Relaxed structures: CuMn2Sn2

In CuMn2Sn2, one Sn atom in 12 (6-fold site) was replaced by Sb or Bi. All runs used one cell of 30 atoms, in which the atoms and the lattice relaxed.

CuMn2Sn2 (P2/c), spin-polarized, relaxed in r2SCAN:
{"group": "P2/c", "cell": {"a": 4.334, "b": 7.607, "c": 5.389, "beta": 90.04}, "sites": [["Cu", "2b", 0.5, 0.5, 0], ["Mn", "2a", 0, 0, 0], ["Mn", "2e", 0, 0.3443, 0.75], ["Sn", "2e", 0, 0.3099, 0.25], ["Sn", "2f", 0.5, 0.1332, 0.75]]}

CuMn2Sn2 (P2/c), spin-polarized, relaxed in PBEsol:
{"group": "P2/c", "cell": {"a": 4.248, "b": 7.22, "c": 5.237, "beta": 90.02}, "sites": [["Cu", "2b", 0.5, 0.5, 0], ["Mn", "2a", 0, 0, 0], ["Mn", "2e", 0, 0.337, 0.75], ["Sn", "2e", 0, 0.3081, 0.25], ["Sn", "2f", 0.5, 0.1259, 0.75]]}

Sb substituting for Sn (6-fold site) in CuMn2Sn2 (P2/c), 1 in 12, spin-polarized, relaxed in r2SCAN:
30
Lattice="-5.3981 -4.32 0 0 0 -7.6165 5.4042 -8.6477 0" pbc="T T T"
Mn -2.689 -8.641 -7.608
Mn -0.003 -8.648 -7.608
Sb -1.349 -2.161 -6.675
Sn -1.333 -6.464 -6.58
Sn 4.039 -6.505 -6.58
Sn 1.348 -8.651 -5.254
Sn -4.048 -4.321 -5.259
Sn 1.358 -4.318 -5.254
Mn 4.053 -8.714 -5.003
Mn -1.346 -8.645 -4.998
Mn -1.347 -4.255 -5.003
Cu -0.006 -10.816 -3.835
Cu -2.686 -6.473 -3.835
Cu -0.001 -6.475 -3.829
Cu 2.707 -6.494 -3.829
Cu 2.684 -10.807 -3.696
Cu 0.022 -2.162 -3.696
Mn 1.351 -8.625 -2.621
Mn -4.048 -4.321 -2.634
Mn 1.355 -4.344 -2.621
Sn -1.346 -8.645 -2.362
Sn 4.052 -8.634 -2.368
Sn -1.345 -4.335 -2.368
Sn 1.284 -10.808 -1.05
Sn -3.976 -6.481 -1.05
Sn 1.353 -6.484 -0.985
Mn 2.694 -8.67 -0.007
Mn -2.701 -4.3 -0.008
Mn 0.012 -4.299 -0.007
Mn 0.003 -0.021 -0.008

Sb substituting for Sn (6-fold site) in CuMn2Sn2 (P2/c), 1 in 12, spin-polarized, relaxed in PBEsol:
30
Lattice="-5.2468 -4.2333 0 0 0 -7.2349 5.2426 -8.4615 0" pbc="T T T"
Mn -2.616 -8.463 -7.224
Mn -0.012 -8.465 -7.224
Sb -1.312 -2.116 -6.375
Sn 3.924 -6.363 -6.309
Sn -1.305 -6.331 -6.309
Sn 1.304 -8.462 -5.004
Sn -3.935 -4.233 -5.007
Sn 1.314 -4.232 -5.004
Mn -1.314 -8.464 -4.795
Mn 3.929 -8.52 -4.807
Mn -1.31 -4.174 -4.807
Cu -0.018 -10.587 -3.634
Cu 2.601 -10.578 -3.566
Cu 2.62 -6.354 -3.624
Cu -2.61 -6.34 -3.634
Cu -0.001 -6.34 -3.624
Cu 0.017 -2.116 -3.566
Mn 1.303 -8.458 -2.441
Mn -3.935 -4.233 -2.447
Mn 1.315 -4.236 -2.441
Sn -1.314 -8.464 -2.226
Sn 3.928 -8.453 -2.236
Sn -1.309 -4.241 -2.236
Sn 1.257 -10.582 -0.924
Sn -3.886 -6.345 -0.924
Sn 1.309 -6.347 -0.894
Mn 2.617 -8.486 -0.002
Mn -2.62 -4.21 0
Mn 0.002 -4.208 -0.002
Mn -0.004 -0.022 0

Bi substituting for Sn (6-fold site) in CuMn2Sn2 (P2/c), 1 in 12, spin-polarized, relaxed in r2SCAN:
30
Lattice="-5.4011 -4.3513 0 0 0 -7.649 5.4133 -8.7176 0" pbc="T T T"
Sn -1.344 -10.883 -6.631
Sn -1.343 -6.54 -6.631
Bi -1.349 -2.177 -6.641
Sn 1.356 -8.698 -5.283
Sn -4.05 -4.353 -5.277
Sn 1.358 -4.373 -5.283
Mn -1.343 -8.711 -5.022
Mn 4.061 -8.679 -4.989
Mn -1.346 -4.393 -4.989
Cu 0.017 -10.878 -3.827
Cu -2.703 -6.544 -3.827
Cu 0.003 -6.543 -3.826
Cu 2.712 -6.528 -3.826
Cu 2.702 -10.89 -3.718
Cu 0.013 -2.181 -3.718
Mn 1.362 -8.696 -2.647
Mn -4.05 -4.353 -2.644
Mn 1.353 -4.376 -2.647
Sn -1.343 -8.711 -2.38
Sn 4.063 -8.716 -2.366
Sn -1.348 -4.356 -2.366
Sn 1.331 -10.879 -1.064
Sn -4.017 -6.544 -1.064
Sn 1.357 -6.536 -1.035
Mn 0.03 -13.036 -0.019
Mn -2.692 -8.711 -0.006
Mn 0.006 -8.711 -0.006
Mn 2.693 -8.681 -0.019
Mn -2.716 -4.387 -0.019
Mn 0.022 -4.39 -0.019

Bi substituting for Sn (6-fold site) in CuMn2Sn2 (P2/c), 1 in 12, spin-polarized, relaxed in PBEsol:
30
Lattice="-5.2478 -4.2624 0 0 0 -7.2512 5.2442 -8.5203 0" pbc="T T T"
Mn -2.621 -8.525 -7.25
Mn -0.007 -8.52 -7.25
Bi -1.312 -2.131 -6.355
Sn -1.312 -6.39 -6.337
Sn 3.931 -6.392 -6.337
Sn 1.304 -8.505 -5.017
Sn -3.936 -4.262 -5.01
Sn 1.316 -4.277 -5.017
Mn -1.314 -8.522 -4.81
Mn 3.929 -8.511 -4.791
Mn -1.309 -4.271 -4.791
Cu -0.008 -10.647 -3.641
Cu 2.608 -10.649 -3.552
Cu -2.62 -6.398 -3.641
Cu -0.002 -6.394 -3.626
Cu 2.622 -6.388 -3.626
Cu 0.011 -2.133 -3.552
Mn 1.309 -8.512 -2.451
Mn 1.311 -4.27 -2.451
Mn -3.936 -4.262 -2.447
Sn -1.314 -8.522 -2.237
Sn 3.931 -8.506 -2.234
Sn -1.312 -4.276 -2.234
Sn 1.266 -10.644 -0.945
Sn -3.894 -6.4 -0.945
Sn 1.31 -6.391 -0.917
Mn 2.601 -8.507 -0.013
Mn -5.228 -4.25 -0.013
Mn -2.644 -4.274 -0.013
Mn 0.018 -4.275 -0.013
